Relaxed structures: ZrO2

In ZrO2, one Zr atom in 8 was replaced by Ni or Ga. All runs used one cell of 24 atoms, in which the atoms and the lattice relaxed.

Ni substituting for Zr in ZrO2 (P42/nmc), 1 in 8, spin-polarized, relaxed in PBEsol:
{"group": "I-4m2", "cell": {"a": 7.182, "c": 10.158}, "sites": [["Ni", "2a", 0, 0, 0], ["O", "8i", 0, 0.2129, 0.1063], ["O", "8i", 0, 0.226, 0.6129], ["O", "8i", 0, 0.2859, 0.357], ["O", "8i", 0, 0.2919, 0.854], ["Zr", "2b", 0, 0, 0.5], ["Zr", "4f", 0, 0.5, 0.5028], ["Zr", "8h", 0.2472, 0.2528, 0.75]]}

Ga substituting for Zr in ZrO2 (P42/nmc), 1 in 8, spin-polarized, relaxed in PBEsol:
{"group": "F-43m", "cell": {"a": 10.167}, "sites": [["Ga", "4b", 0, 0, 0.5], ["O", "16e", 0.1071, 0.1071, 0.3929], ["O", "16e", 0.1128, 0.1128, 0.8872], ["O", "16e", 0.1425, 0.1425, 0.1425], ["O", "16e", 0.1465, 0.1465, 0.6465], ["Zr", "4a", 0, 0, 0], ["Zr", "24g", 0.0008, 0.25, 0.75]]}
